Crystal record: CuAgN2C2O2 (C2/m)

CuAgN2C2O2 was derived from AgNCO (Cmcm) by replacing 50% of the Ag by Cu in an ordered pattern.

Method
Structure relaxed by HSE06+D3 in the program VASP. Relaxed separately: r2SCAN+D3(BJ) (our DFT code).

Computing times, on virtual CPUs of a shared AMD EPYC server
Method | k-points | One run
HSE06+D3 (VASP) | 4×4×3 | not given
r2SCAN+D3(BJ) (our DFT code) | 8×8×5 | 65 s on 1 CPU
r2SCAN+rVV10 (VASP) | 8×8×5 | not given
SCAN+rVV10 (VASP) | 8×8×5 | not given
DD-r2SCANH (VASP) | 4×4×3 | not given
RPA@r2SCAN (VASP) | n/a | not given
One run is the wall time to compute the 8-atom cell from scratch, at fixed geometry with those k-points, plus any analysis of its bands, orbitals and charges, which differs between methods. One run of DD-r2SCANH (VASP) leaves out the run for its permittivity. Semilocal runs correct the energies, forces and stresses of HSE06+D3 (VASP) for a coarse k-mesh, and a single run's time leaves them out. The RPA's time for a cell covers about twenty starts of its program, on the primitive cell and several k-meshes, which count as one run.

A machine-learned potential finds that this structure, once disturbed, distorts and gains at least 11 meV per atom. Relaxed with rVV10 (VASP) in place of rVV10 (our DFT code), this cell has proportions that differ by 3%, so its geometry is uncertain. The formation energy's elemental references include diamond-cubic C. HSE06+D3 (VASP): In tests on layered crystals, this functional mostly had a layer's own lattice within 1%, but put the layers 2 to 3% too far apart. The HSE06+D3 k-mesh is coarse, which can put its gap about 0.05 eV off.

Structure
data_CuAgN2C2O2
_symmetry_space_group_name_H-M 'C2/m'
_symmetry_Int_Tables_number 12
_cell_length_a 10.442
_cell_length_b 4.045
_cell_length_c 5.578
_cell_angle_alpha 90
_cell_angle_beta 90.67
_cell_angle_gamma 90
loop_
_atom_site_label
_atom_site_fract_x
_atom_site_fract_y
_atom_site_fract_z
C1 0.1466 0 0.2017
N1 0.2566 0 0.2437
O1 0.3729 0 0.2848
Cu1 0 0 0
Ag1 0 0 0.5

Properties
Band gap (eV): HSE06+D3 gives 3.21, r2SCAN+D3(BJ) gives 2.00
Formation energy (eV/atom): r2SCAN+D3(BJ) gives 0.340
Volume per atom (Å³): HSE06+D3 gives 14.72, r2SCAN+D3(BJ) gives 14.13
Harmonic-mean electron mass (m_e): r2SCAN+D3(BJ) gives 1.197

In HSE06+D3 the gap is indirect; the valence edge is mainly Cu d and O p. Local-orbital LDA in the program CP2K disagrees on the harmonic-mean electron mass, giving 0.663 m_e. The hybrid DD-r2SCANH in the program VASP disagrees on the band gap, giving 4.13 eV. Local-orbital PBEsol+U+D3 in the program SIESTA has no result, as it relaxes the crystal to another structure. The cohesive energies that follow leave out zero-point motion and spin-orbit coupling. Auxiliary-field quantum Monte Carlo (AFQMC, in our DFT code with VASP) gives a cohesive energy of 4.18 ± 0.10 eV/atom at the HSE06+D3 geometry, while PBEsol gives 4.81, r2SCAN gives 4.29, Hartree-Fock gives 1.94 and the RPA on Hartree-Fock's orbitals gives 3.61.

Stability
At 0 K, HSE06+D3 finds it unstable, with imaginary vibration at the zone centre (down to 36i cm⁻¹). In r2SCAN+D3(BJ) it is unstable against its elements. The RPA's numerical error is about 5 meV per atom in a crystal with a clear gap and 15 in one without, or at times three times that, so it doesn't resolve smaller differences. In RPA@r2SCAN (VASP), at the HSE06+D3 geometry, this crystal's formation energy from the elements is 0.440 eV/atom.